Relaxed structures: TaAs2

In TaAs2, every As atom was replaced by P or Sb. Each began in the structure of TaAs2, and the atoms and the lattice relaxed within its symmetry.

TaAs2 (C2/m), relaxed in PBEsol (VASP):
{"group": "C2/m", "cell": {"a": 9.345, "b": 3.372, "c": 7.754, "beta": 119.67}, "sites": [["As", "4i", 0.0946, 0.5, 0.8913], ["As", "4i", 0.1404, 0, 0.5274], ["Ta", "4i", 0.1569, 0, 0.1952]]}

TaP2 (C2/m), relaxed in PBEsol (VASP):
{"group": "C2/m", "cell": {"a": 8.824, "b": 3.247, "c": 7.473, "beta": 119.2}, "sites": [["P", "4i", 0.0964, 0.5, 0.8976], ["P", "4i", 0.1336, 0, 0.525], ["Ta", "4i", 0.1598, 0, 0.1998]]}

TaP2 (C2/m), relaxed in LDA (Quantum ESPRESSO):
{"group": "C2/m", "cell": {"a": 8.774, "b": 3.228, "c": 7.425, "beta": 119.2}, "sites": [["P", "4i", 0.0962, 0.5, 0.8972], ["P", "4i", 0.1339, 0, 0.5253], ["Ta", "4i", 0.1598, 0, 0.1997]]}

TaSb2 (C2/m), relaxed in PBEsol (VASP):
{"group": "C2/m", "cell": {"a": 10.234, "b": 3.635, "c": 8.285, "beta": 120.41}, "sites": [["Sb", "4i", 0.0948, 0.5, 0.8862], ["Sb", "4i", 0.1481, 0, 0.5346], ["Ta", "4i", 0.1506, 0, 0.1882]]}

TaSb2 (C2/m), relaxed in LDA (Quantum ESPRESSO):
{"group": "C2/m", "cell": {"a": 10.154, "b": 3.612, "c": 8.224, "beta": 120.41}, "sites": [["Sb", "4i", 0.0947, 0.5, 0.8863], ["Sb", "4i", 0.148, 0, 0.5348], ["Ta", "4i", 0.1507, 0, 0.1882]]}

TaSb2 (C2/m), held on the lattice of TaAs2, relaxed in PBEsol (VASP):
{"group": "C2/m", "cell": {"a": 9.346, "b": 3.373, "c": 7.753, "beta": 119.68}, "sites": [["Sb", "4i", 0.0944, 0.5, 0.8753], ["Sb", "4i", 0.1475, 0, 0.5353], ["Ta", "4i", 0.15, 0, 0.1862]]}

TaSb2 (C2/m), held on the lattice of TaAs2, relaxed in LDA (Quantum ESPRESSO):
{"group": "C2/m", "cell": {"a": 9.288, "b": 3.354, "c": 7.701, "beta": 119.7}, "sites": [["Sb", "4i", 0.0943, 0.5, 0.8756], ["Sb", "4i", 0.1473, 0, 0.5352], ["Ta", "4i", 0.1501, 0, 0.1862]]}
